Computed properties of Ca5MgSe6 (P-62m)

Ca5MgSe6 was derived from MgSe (P63mc) by replacing 83.3% of the Mg by Ca in an ordered pattern.

HSE06: hybrid DFT (VASP), gave the structure
r2SCAN: meta-GGA DFT (VASP), relaxed for itself
PET-MAD-S 1.6: machine-learned potential, relaxed for itself

Computing times, on virtual CPUs of a shared Intel Xeon server
Method | k-points | One run
HSE06 (VASP) | 3×3×3 | 5.1 min on 12 CPUs
r2SCAN (VASP) | 4×4×4 | 4.5 min on 1 CPU
MS1 (VASP) | 4×4×4 | 3.6 min on 2 CPUs
DD-r2SCANH (VASP) | 2×3×3 | 4.5 min on 8 CPUs
PET-MAD-S 1.6 | n/a | under 1 s on 1 CPU
One run is the wall time to compute the 12-atom cell from scratch, at fixed geometry with those k-points, plus any analysis of its bands, orbitals and charges, which differs between methods. One run of DD-r2SCANH (VASP) leaves out the run for its permittivity. Semilocal runs correct the energies, forces and stresses of HSE06 (VASP) for a coarse k-mesh, and a single run's time leaves them out.

The cell's proportions changed by 36% as it relaxed. The HSE06 k-mesh is coarse, which can put its gap about 0.05 eV off.

data_Ca5MgSe6
_symmetry_space_group_name_H-M 'P-62m'
_symmetry_Int_Tables_number 189
_cell_length_a 8.541
_cell_length_b 8.541
_cell_length_c 5.852
_cell_angle_alpha 90
_cell_angle_beta 90
_cell_angle_gamma 120
loop_
_atom_site_label
_atom_site_fract_x
_atom_site_fract_y
_atom_site_fract_z
Ca1 0 0.6728 0.5
Ca2 0.3333 0.6667 0
Mg1 0 0 0
Se1 0 0.688 0
Se2 0.3333 0.6667 0.5
Se3 0 0 0.5

Ca has 5 Se at 2.79 to 2.94 Å; Mg has 5 Se at 2.67 to 2.93 Å.

At 0 K, PET-MAD-S 1.6 finds it unstable, with imaginary vibration at the zone centre (down to 33i cm⁻¹).

Property | HSE06 | r2SCAN | PET-MAD-S 1.6
Band gap (eV) | 3.20 | 2.85 | n/a
Formation energy (eV/atom) | −1.951 | −2.030 | −2.035
Volume per atom (Å³) | 30.81 | 30.74 | 30.73
Bulk modulus (GPa) | n/a | n/a | 41
Harmonic-mean electron mass (m_e) | n/a | 0.314 | n/a
Harmonic-mean hole mass (m_e) | n/a | 0.46 | n/a

In HSE06 the gap is direct in this ordered cell; the valence edge is mainly Se p.